Relaxed structures: RhAl

In RhAl, one Rh atom in 16 was replaced by Ti or Pb. All runs used one cell of 32 atoms, in which the atoms and the lattice relaxed.

Ti substituting for Rh in RhAl (Pm-3m), 1 in 16, spin-polarized, relaxed in r2SCAN:
{"group": "Fm-3m", "cell": {"a": 11.963}, "sites": [["Al", "32f", 0.1238, 0.1238, 0.3762], ["Al", "32f", 0.1275, 0.1275, 0.1275], ["Rh", "4b", 0, 0, 0.5], ["Rh", "8c", 0.25, 0.25, 0.25], ["Rh", "24d", 0, 0.25, 0.25], ["Rh", "24e", 0, 0, 0.2501], ["Ti", "4a", 0, 0, 0]]}

Ti substituting for Rh in RhAl (Pm-3m), 1 in 16, spin-polarized, relaxed in PBEsol:
{"group": "Fm-3m", "cell": {"a": 11.938}, "sites": [["Al", "32f", 0.1239, 0.1239, 0.3761], ["Al", "32f", 0.1277, 0.1277, 0.1277], ["Rh", "4b", 0, 0, 0.5], ["Rh", "8c", 0.25, 0.25, 0.25], ["Rh", "24d", 0, 0.25, 0.25], ["Rh", "24e", 0, 0, 0.2492], ["Ti", "4a", 0, 0, 0]]}

Ti substituting for Rh in RhAl (Pm-3m), 1 in 16, spin-polarized, relaxed in HSE06:
{"group": "Fm-3m", "cell": {"a": 11.925}, "sites": [["Al", "32f", 0.1237, 0.1237, 0.3763], ["Al", "32f", 0.127, 0.127, 0.127], ["Rh", "4b", 0, 0, 0.5], ["Rh", "8c", 0.25, 0.25, 0.25], ["Rh", "24d", 0, 0.25, 0.25], ["Rh", "24e", 0, 0, 0.2512], ["Ti", "4a", 0, 0, 0]]}

Pb substituting for Rh in RhAl (Pm-3m), 1 in 16, relaxed in r2SCAN:
{"group": "Fm-3m", "cell": {"a": 12.056}, "sites": [["Al", "32f", 0.1228, 0.1228, 0.3772], ["Al", "32f", 0.1318, 0.1318, 0.1318], ["Pb", "4a", 0, 0, 0], ["Rh", "4b", 0, 0, 0.5], ["Rh", "8c", 0.25, 0.25, 0.25], ["Rh", "24d", 0, 0.25, 0.25], ["Rh", "24e", 0, 0, 0.2512]]}

Pb substituting for Rh in RhAl (Pm-3m), 1 in 16, relaxed in PBEsol:
{"group": "Fm-3m", "cell": {"a": 12.033}, "sites": [["Al", "32f", 0.1229, 0.1229, 0.3771], ["Al", "32f", 0.1318, 0.1318, 0.1318], ["Pb", "4a", 0, 0, 0], ["Rh", "4b", 0, 0, 0.5], ["Rh", "8c", 0.25, 0.25, 0.25], ["Rh", "24d", 0, 0.25, 0.25], ["Rh", "24e", 0, 0, 0.2512]]}

Pb substituting for Rh in RhAl (Pm-3m), 1 in 16, relaxed in HSE06:
{"group": "Fm-3m", "cell": {"a": 12.025}, "sites": [["Al", "32f", 0.1223, 0.1223, 0.3777], ["Al", "32f", 0.1319, 0.1319, 0.1319], ["Pb", "4a", 0, 0, 0], ["Rh", "4b", 0, 0, 0.5], ["Rh", "8c", 0.25, 0.25, 0.25], ["Rh", "24d", 0, 0.25, 0.25], ["Rh", "24e", 0, 0, 0.2519]]}
